Computed properties of Pt2Pd3 (I4/mmm)

The starting structure is a calculated one from the Alexandria database (agm003286939).

Method
Structure relaxed by PBEsol in our DFT code. Also run on that structure: PBEsol+SOC (VASP). Relaxed separately: the hybrid HSE06 (our DFT code) and the machine-learned potential MACE-MPA-0.

Computing times, on virtual CPUs of a shared AMD EPYC server
Method | k-points | One run
PBEsol (our DFT code) | 14×14×14 | 70 s on 1 CPU
PBEsol+SOC (VASP) | 14×14×14 | not given
r2SCAN (our DFT code) | 14×14×14 | 72 s on 1 CPU
OFR2 (VASP) | 14×14×14 | not given
HSE06 (our DFT code) | 11×11×11 | 65 s on 12 CPUs
MACE-MPA-0 | n/a | under 1 s on 1 CPU
One run is the wall time to compute the 5-atom cell from scratch, at fixed geometry with those k-points, plus any analysis of its bands, orbitals and charges, which differs between methods.

HSE06 tends to make a metal's bands too wide and its moments too large, so a GGA is often nearer to measurement. The density of states is a broadened average over interpolated bands, and can be 20% or more from the value at the Fermi level itself.

Structure
{"space_group": "I4/mmm (No. 139)", "abc_angstrom": [2.754, 2.754, 19.38], "angles": [90, 90, 90], "sites": [["Pd", "2a", 0, 0, 0], ["Pd", "4e", 0, 0, 0.2002], ["Pt", "4e", 0, 0, 0.3999]]}

Stability
At 0 K, PBEsol finds no imaginary vibration at the zone centre.

Properties
Property | PBEsol | HSE06 | PBEsol+SOC | MACE-MPA-0
Formation energy (eV/atom) | −0.022 | −0.021 | n/a | −0.025
Volume per atom (Å³) | 14.70 | 14.92 | n/a | 15.45
Bulk modulus (GPa) | 239 | 218 | n/a | 192
Density of states at E_F (states/eV per atom) | 1.94 | 1.21 | 1.77 | n/a
Shear modulus (GPa) | 64 | 40 | n/a | 58
Debye temperature from elasticity (K) | 274 | 218 | n/a | 263
Highest phonon at Γ (cm⁻¹) | 213 | 211 | n/a | 196

It has no band gap in PBEsol, and the states at the Fermi level are mainly Pd d and Pt d. It has none in HSE06 either.